Relaxed structures: TiS2

In TiS2, one S atom in 32 was replaced by P or Se. All runs used one cell of 48 atoms, in which the atoms and the lattice relaxed.

TiS2 (I41/amd), relaxed in PBEsol:
{"group": "I4_1/amd", "origin": 2, "cell": {"a": 6.798, "c": 9.606}, "sites": [["S", "16h", 0, 0.0004, 0.7502], ["Ti", "8d", 0, 0, 0.5]]}

TiS2 (I41/amd), relaxed in HSE06:
{"group": "I4_1/amd", "origin": 2, "cell": {"a": 6.926, "c": 9.808}, "sites": [["S", "16h", 0, 0.0061, 0.2534], ["Ti", "8d", 0, 0, 0.5]]}

TiS2 (I41/amd), relaxed in PBE0-1/3:
{"group": "I4_1/amd", "origin": 2, "cell": {"a": 6.913, "c": 9.786}, "sites": [["S", "16h", 0, 0.0062, 0.2533], ["Ti", "8d", 0, 0, 0.5]]}

P substituting for S in TiS2 (I41/amd), 1 in 32, relaxed in PBEsol:
48
Lattice="-0.0219 -9.5893 0.0003 -9.5893 -0.0219 0.0003 -4.7835 4.784 -9.652" pbc="T T T"
Ti -8.398 -3.614 -8.477
S -13.179 -1.231 -8.453
Ti -6 -1.216 -8.459
Ti -13.198 1.154 -8.465
S -5.993 1.194 -8.453
S -10.788 -3.605 -8.447
S -5.986 -3.613 -8.437
S -8.397 -1.203 -8.437
S -10.776 1.174 -8.432
S -13.178 3.575 -8.432
Ti -10.789 3.563 -8.442
S -8.367 3.585 -8.448
S -8.411 -3.627 -6.052
P -10.743 -5.959 -5.996
S -6.015 -6.016 -6.024
Ti -3.595 -6.01 -6.038
Ti -6.003 -3.614 -6.034
S -3.587 -3.6 -6.01
S -10.8 -1.232 -6.024
Ti -8.398 -1.219 -6.034
S -5.992 -1.209 -6.049
Ti -10.794 1.189 -6.038
S -8.384 1.196 -6.01
S -3.599 1.185 -6.045
S -8.418 -6.017 -3.62
Ti -6.005 -6.018 -3.616
S -3.605 -6 -3.616
S -10.801 -3.635 -3.62
S -6.017 -3.606 -3.632
Ti -3.621 -3.604 -3.605
Ti -10.802 -1.221 -3.616
S -8.39 -1.233 -3.632
S -3.608 -1.199 -3.612
S -10.783 1.179 -3.616
Ti -8.388 1.162 -3.605
S -5.983 1.176 -3.612
S -8.413 -8.415 -1.199
Ti -6.012 -8.412 -1.201
S -3.609 -8.392 -1.214
Ti -8.401 -6.019 -1.218
S -6.008 -6.004 -1.212
S -1.218 -6.002 -1.205
S -8.395 -3.612 -1.204
S -3.61 -3.608 -1.2
Ti -1.214 -3.596 -1.219
S -6 -1.216 -1.211
Ti -3.606 -1.207 -1.201
S -1.198 -1.203 -1.212

P substituting for S in TiS2 (I41/amd), 1 in 32, relaxed in r2SCAN:
48
Lattice="0.0058 -9.8164 0.0035 -9.8164 0.0058 0.0035 -4.9076 4.9145 -9.7965" pbc="T T T"
S -10.998 -3.682 -8.588
Ti -8.595 -3.683 -8.575
S -13.518 -1.183 -8.587
Ti -6.141 -1.229 -8.573
Ti -13.522 1.211 -8.595
S -6.1 1.209 -8.59
S -8.599 3.73 -8.591
S -6.147 -3.644 -8.543
S -8.555 -1.236 -8.543
S -11.062 1.267 -8.541
S -13.467 3.671 -8.541
Ti -11.059 3.675 -8.53
P -11.031 -6.12 -6.099
S -6.117 -6.101 -6.093
Ti -3.64 -6.148 -6.136
S -8.562 -3.651 -6.145
Ti -6.129 -3.685 -6.121
S -3.705 -3.69 -6.085
S -6.165 -1.254 -6.143
S -11.012 -1.206 -6.093
Ti -8.596 -1.218 -6.121
S -8.601 1.206 -6.085
Ti -11.06 1.271 -6.136
S -3.65 1.261 -6.143
Ti -6.11 -6.139 -3.691
S -3.708 -6.095 -3.675
S -6.111 -3.706 -3.691
Ti -3.695 -3.676 -3.684
Ti -11.05 -1.199 -3.691
S -8.617 -1.2 -3.691
S -11.006 1.203 -3.675
Ti -8.587 1.216 -3.684
S -8.568 -6.163 -3.646
S -11.074 -3.657 -3.646
S -3.655 -1.246 -3.648
S -6.157 1.256 -3.648
S -1.253 -1.26 -1.251
S -8.552 -8.557 -1.231
Ti -6.128 -8.599 -1.212
S -3.699 -8.61 -1.197
S -6.165 -6.158 -1.247
Ti -8.574 -6.147 -1.245
S -1.197 -6.108 -1.194
S -8.612 -3.701 -1.195
Ti -1.241 -3.668 -1.248
S -3.652 -3.647 -1.235
S -6.104 -1.193 -1.208
Ti -3.693 -1.223 -1.215

Se substituting for S in TiS2 (I41/amd), 1 in 32, relaxed in PBEsol:
48
Lattice="0.0076 -9.6294 0.0069 -9.6294 0.0076 0.0069 -4.8117 4.8253 -9.6178" pbc="T T T"
Ti -10.832 3.623 -8.457
S -10.822 -3.596 -8.415
Ti -8.404 -3.586 -8.418
S -6.008 -3.599 -8.414
S -13.234 -1.19 -8.404
S -8.418 -1.19 -8.414
Ti -6.006 -1.188 -8.415
Ti -13.233 1.223 -8.406
S -10.831 1.221 -8.408
S -6.016 1.213 -8.411
S -13.235 3.624 -8.408
S -8.422 3.626 -8.422
S -6.032 -6.007 -6.002
Ti -3.648 -6.011 -6.002
S -8.418 -3.6 -6.019
Ti -6.011 -3.597 -6.008
S -3.615 -3.604 -6.006
S -10.826 -1.214 -6.002
Ti -8.415 -1.193 -6.008
S -6.01 -1.192 -6.005
Ti -10.829 1.17 -6.002
S -8.423 1.204 -6.006
S -3.605 1.213 -6.013
Se -10.74 -5.921 -5.913
S -8.424 -6.026 -3.592
Ti -6.015 -6.006 -3.593
S -3.618 -6.012 -3.599
S -10.845 -3.606 -3.592
S -6.027 -3.603 -3.601
Ti -3.617 -3.591 -3.588
Ti -10.824 -1.196 -3.593
S -8.422 -1.209 -3.601
S -3.606 -1.2 -3.608
S -10.83 1.201 -3.599
Ti -8.41 1.201 -3.588
S -6.019 1.212 -3.608
S -8.416 -8.423 -1.188
Ti -6.004 -8.414 -1.189
S -3.601 -8.419 -1.209
Ti -8.423 -6.013 -1.188
S -6.014 -6.008 -1.189
S -1.2 -6.019 -1.199
S -8.427 -3.608 -1.197
S -3.612 -3.605 -1.195
Ti -1.202 -3.612 -1.195
S -6.013 -1.194 -1.22
Ti -3.603 -1.193 -1.196
S -1.197 -1.203 -1.196

Se substituting for S in TiS2 (I41/amd), 1 in 32, relaxed in r2SCAN (doubtful: the cells may differ in a second way, such as a distortion that only some of them made, so their differences needn't come from the stated change):
48
Lattice="0.0028 -9.8336 0.0015 -9.8336 0.0028 0.0015 -4.9168 4.9196 -9.8225" pbc="T T T"
S -11.055 -3.721 -8.643
S -6.189 -3.665 -8.579
Ti -8.545 -3.627 -8.559
S -8.583 -1.271 -8.579
S -13.56 -1.222 -8.628
Ti -6.119 -1.201 -8.599
S -6.143 1.192 -8.629
S -11.111 1.254 -8.575
S -13.501 3.643 -8.575
Ti -11.041 3.713 -8.644
S -8.642 3.697 -8.644
Ti -13.474 1.281 -8.547
S -8.583 -3.665 -6.196
S -6.171 -1.253 -6.163
S -3.666 1.252 -6.186
Se -11.009 -6.09 -6.082
S -6.139 -6.111 -6.107
Ti -3.735 -6.124 -6.119
Ti -6.126 -3.683 -6.114
S -3.736 -3.724 -6.136
S -11.029 -1.22 -6.107
Ti -8.601 -1.208 -6.114
Ti -11.042 1.183 -6.119
S -8.642 1.182 -6.136
S -8.589 -6.201 -3.656
Ti -6.126 -6.118 -3.682
S -3.739 -6.142 -3.718
S -11.12 -3.671 -3.656
S -6.151 -3.723 -3.718
S -3.667 -1.277 -3.671
Ti -11.036 -1.208 -3.682
S -8.641 -1.233 -3.718
S -11.06 1.179 -3.718
S -6.196 1.251 -3.671
Ti -3.648 -3.633 -3.629
Ti -8.551 1.27 -3.629
S -8.581 -8.586 -1.269
S -6.174 -6.169 -1.25
S -3.671 -3.666 -1.27
S -1.254 -1.259 -1.252
Ti -6.117 -8.599 -1.207
S -3.72 -8.638 -1.236
Ti -8.609 -6.124 -1.203
S -1.199 -6.117 -1.197
S -8.645 -3.727 -1.224
Ti -1.209 -3.693 -1.204
S -6.111 -1.193 -1.223
Ti -3.684 -1.201 -1.208

Se substituting for S in TiS2 (I41/amd), 1 in 32, relaxed in HSE06 (doubtful: the cells may differ in a second way, such as a distortion that only some of them made, so their differences needn't come from the stated change):
48
Lattice="0.0134 -9.8156 0.0137 -9.8156 0.0134 0.0137 -4.9008 4.9281 -9.8156" pbc="T T T"
S -11.025 -3.694 -8.63
S -6.171 -3.634 -8.563
S -8.549 -1.256 -8.563
S -13.525 -1.197 -8.615
Ti -6.1 -1.186 -8.575
S -6.125 1.205 -8.629
S -11.09 1.28 -8.558
S -13.463 3.654 -8.558
Ti -11.02 3.724 -8.614
S -8.621 3.705 -8.644
Ti -8.509 -3.594 -8.516
Ti -13.429 1.314 -8.514
S -8.556 -3.641 -6.187
S -6.151 -1.237 -6.161
S -3.654 1.26 -6.19
Se -10.974 -6.059 -6.067
S -6.109 -6.077 -6.086
Ti -3.719 -6.094 -6.087
Ti -6.093 -3.667 -6.086
S -3.726 -3.713 -6.127
S -10.992 -1.194 -6.086
Ti -8.582 -1.179 -6.086
Ti -11.008 1.196 -6.087
S -8.628 1.188 -6.127
Ti -6.109 -6.099 -3.652
S -3.725 -6.124 -3.714
S -6.134 -3.707 -3.715
S -3.646 -1.274 -3.665
Ti -11.013 -1.195 -3.652
S -8.621 -1.22 -3.715
S -11.039 1.19 -3.714
S -6.188 1.268 -3.665
S -8.557 -6.183 -3.636
S -11.097 -3.643 -3.636
Ti -3.624 -3.608 -3.602
Ti -8.523 1.29 -3.602
S -8.554 -8.56 -1.258
S -3.659 -3.652 -1.272
S -1.249 -1.254 -1.258
Ti -6.083 -8.583 -1.176
S -3.709 -8.624 -1.222
S -6.155 -6.15 -1.245
Ti -8.589 -6.095 -1.17
S -1.182 -6.097 -1.186
S -8.631 -3.717 -1.214
Ti -1.194 -3.688 -1.184
S -6.09 -1.176 -1.214
Ti -3.682 -1.182 -1.19

Se substituting for S in TiS2 (I41/amd), 1 in 32, relaxed in PBE0-1/3 (doubtful: the cells may differ in a second way, such as a distortion that only some of them made, so their differences needn't come from the stated change):
48
Lattice="0.0137 -9.8082 0.01 -9.8082 0.0137 0.01 -4.901 4.9208 -9.7919" pbc="T T T"
S -11.004 -3.68 -8.622
S -6.169 -3.615 -8.559
S -8.526 -1.258 -8.559
S -13.507 -1.187 -8.605
S -6.112 1.212 -8.615
S -11.084 1.293 -8.556
S -13.44 3.648 -8.556
Ti -11.05 3.683 -8.564
S -8.604 3.715 -8.632
Ti -8.512 -3.601 -8.506
Ti -6.135 -1.224 -8.519
Ti -13.435 1.298 -8.489
S -8.55 -3.639 -6.177
S -6.144 -1.233 -6.159
S -3.653 1.258 -6.177
Se -10.962 -6.051 -6.08
S -6.097 -6.067 -6.101
Ti -3.73 -6.085 -6.057
Ti -6.089 -3.685 -6.051
S -3.73 -3.716 -6.117
S -10.977 -1.186 -6.101
Ti -8.596 -1.178 -6.051
Ti -10.996 1.181 -6.057
S -8.627 1.181 -6.117
S -3.708 -6.109 -3.716
S -6.115 -3.694 -3.714
S -3.627 -1.274 -3.672
S -8.605 -1.205 -3.714
S -11.019 1.202 -3.716
S -6.184 1.284 -3.672
S -8.531 -6.177 -3.646
Ti -6.138 -6.133 -3.613
S -11.088 -3.62 -3.646
Ti -3.629 -3.619 -3.596
Ti -11.044 -1.227 -3.613
Ti -8.53 1.282 -3.596
S -8.548 -8.553 -1.263
S -6.145 -6.139 -1.259
S -3.656 -3.651 -1.273
S -1.241 -1.247 -1.269
Ti -6.078 -8.594 -1.157
S -3.712 -8.622 -1.228
Ti -8.601 -6.084 -1.153
S -1.173 -6.084 -1.208
S -8.629 -3.719 -1.215
Ti -1.187 -3.704 -1.163
S -6.077 -1.166 -1.234
Ti -3.697 -1.18 -1.167
